Pt3Pd2Ga (C2/m)

The starting structure is a calculated one from the Alexandria database (agm003414069).

How was it computed?
r2SCAN: meta-GGA DFT (our DFT code), gave the structure
HSE06: hybrid DFT (our DFT code), at the r2SCAN geometry
PBEsol: plane-wave DFT (our DFT code), relaxed for itself
PET-MAD-S 1.6: machine-learned potential, relaxed for itself

Computing times, on virtual CPUs of a shared AMD EPYC server
Method | k-points | One run
r2SCAN (our DFT code) | 8×8×4 | 3.1 min on 1 CPU
r2SCAN (VASP) | 8×8×4 | not given
PBEsol (our DFT code) | 8×8×4 | 1.8 min on 1 CPU
HSE06 (our DFT code) | 8×8×4 | 1.8 min on 12 CPUs
HISS (our DFT code) | 8×8×4 | 2.3 min on 12 CPUs
PET-MAD-S 1.6 | n/a | under 1 s on 1 CPU
One run is the wall time to compute the 12-atom cell from scratch, at fixed geometry with those k-points, plus any analysis of its bands, orbitals and charges, which differs between methods.

HSE06 tends to make a metal's bands too wide and its moments too large, so a GGA is often nearer to measurement. The density of states is a broadened average over interpolated bands, and can be 20% or more from the value at the Fermi level itself.

Where are the atoms?
The crystal is monoclinic, C2/m (No. 12), with a = 4.861 Å, b = 8.439 Å, c = 8.913 Å, β = 100.5°. Its sites are Ga 4h (0, 0.167, 1/2); Pd 2a (0, 0, 0), 2d (0, 1/2, 1/2), 4g (0, 0.334, 0); Pt 4i (0.238, 0, 0.739), 8j (0.249, 0.171, 0.261).

What is known of its stability?
At 0 K, PBEsol finds no imaginary vibration at the zone centre.

What does the calculation predict?
Formation energy (eV/atom): r2SCAN gives −0.274, PBEsol gives −0.266, PET-MAD-S 1.6 gives −0.281
Volume per atom (Å³): r2SCAN gives 14.98, PBEsol gives 14.70, PET-MAD-S 1.6 gives 14.99
Bulk modulus (GPa): PBEsol gives 231, PET-MAD-S 1.6 gives 189
Density of states within 0.4 eV of E_F (states/eV per atom): r2SCAN gives 0.89, HSE06 gives 0.69, PBEsol gives 0.93
Shear modulus (GPa): PBEsol gives 60, PET-MAD-S 1.6 gives 53
Debye temperature from elasticity (K): PBEsol gives 262, PET-MAD-S 1.6 gives 248
Highest phonon at Γ (cm⁻¹): PBEsol gives 246, PET-MAD-S 1.6 gives 247

It has no band gap in r2SCAN, and the states at the Fermi level are mainly Pt d and Pd d. It has none in HSE06 or HISS either.